Relaxed structures: Be2Zn2TeS3

In Be2Zn2TeS3, every Be atom was replaced by Mg or Cd. Each began in the structure of Be2Zn2TeS3, and the atoms and the lattice relaxed within its symmetry.

Be2Zn2TeS3 (Cm), relaxed in HSE06 (VASP):
{"group": "Cm", "cell": {"a": 12.637, "b": 3.771, "c": 6.515, "beta": 100.14}, "sites": [["Be", "2a", 0.2469, 0, 0.7504], ["Be", "2a", 0.2675, 0.5, 0.2564], ["S", "2a", 0.0774, 0, 0.691], ["S", "2a", 0.3012, 0.5, 0.9277], ["S", "2a", 0.31, 0, 0.4446], ["Te", "2a", 0.0758, 0.5, 0.1922], ["Zn", "2a", 0.4871, 0.5, 0.9684], ["Zn", "2a", 0.4979, 0, 0.5239]]}

Be2Zn2TeS3 (Cm), relaxed in r2SCAN (VASP):
{"group": "Cm", "cell": {"a": 12.599, "b": 3.775, "c": 6.511, "beta": 100.16}, "sites": [["Be", "2a", 0.247, 0, 0.7496], ["Be", "2a", 0.2679, 0.5, 0.2557], ["S", "2a", 0.0763, 0, 0.691], ["S", "2a", 0.3018, 0.5, 0.9269], ["S", "2a", 0.3107, 0, 0.4445], ["Te", "2a", 0.0747, 0.5, 0.1924], ["Zn", "2a", 0.4874, 0.5, 0.9692], ["Zn", "2a", 0.498, 0, 0.5253]]}

Mg2Zn2TeS3 (Cm), relaxed in PBEsol (GPAW):
{"group": "Cm", "cell": {"a": 13.293, "b": 4.033, "c": 6.964, "beta": 100.22}, "sites": [["Mg", "2a", 0.2251, 0, 0.7424], ["Mg", "2a", 0.2541, 0.5, 0.2499], ["S", "2a", 0.179, 0.5, 0.5484], ["S", "2a", 0.1867, 0, 0.0723], ["S", "2a", 0.4435, 0.5, 0.3154], ["Te", "2a", 0.4374, 0, 0.812], ["Zn", "2a", 0.0017, 0.5, 0.4783], ["Zn", "2a", 0.0088, 0, 0.0267]]}

Mg2Zn2TeS3 (Cm), relaxed in r2SCAN (VASP):
{"group": "Cm", "cell": {"a": 13.353, "b": 4.05, "c": 6.99, "beta": 100.28}, "sites": [["Mg", "2a", 0.2256, 0, 0.7422], ["Mg", "2a", 0.2533, 0.5, 0.2495], ["S", "2a", 0.1797, 0.5, 0.5489], ["S", "2a", 0.1872, 0, 0.0718], ["S", "2a", 0.4424, 0.5, 0.3152], ["Te", "2a", 0.4371, 0, 0.8119], ["Zn", "2a", 0.0022, 0.5, 0.4784], ["Zn", "2a", 0.0087, 0, 0.0275]]}

Cd2Zn2TeS3 (Cm), relaxed in PBEsol (GPAW):
{"group": "Cm", "cell": {"a": 13.501, "b": 4.078, "c": 7.045, "beta": 100.19}, "sites": [["Cd", "2a", 0.232, 0, 0.7443], ["Cd", "2a", 0.2552, 0.5, 0.2498], ["S", "2a", 0.1745, 0.5, 0.5472], ["S", "2a", 0.181, 0, 0.0694], ["S", "2a", 0.4455, 0.5, 0.3168], ["Te", "2a", 0.4406, 0, 0.813], ["Zn", "2a", 0.0009, 0.5, 0.4779], ["Zn", "2a", 0.0065, 0, 0.0269]]}

Cd2Zn2TeS3 (Cm), relaxed in r2SCAN (VASP):
{"group": "Cm", "cell": {"a": 13.633, "b": 4.118, "c": 7.109, "beta": 100.21}, "sites": [["Cd", "2a", 0.2316, 0, 0.7445], ["Cd", "2a", 0.2556, 0.5, 0.25], ["S", "2a", 0.1739, 0.5, 0.5468], ["S", "2a", 0.1803, 0, 0.0699], ["S", "2a", 0.4462, 0.5, 0.3166], ["Te", "2a", 0.4407, 0, 0.813], ["Zn", "2a", 0.0014, 0.5, 0.4778], ["Zn", "2a", 0.0066, 0, 0.0268]]}
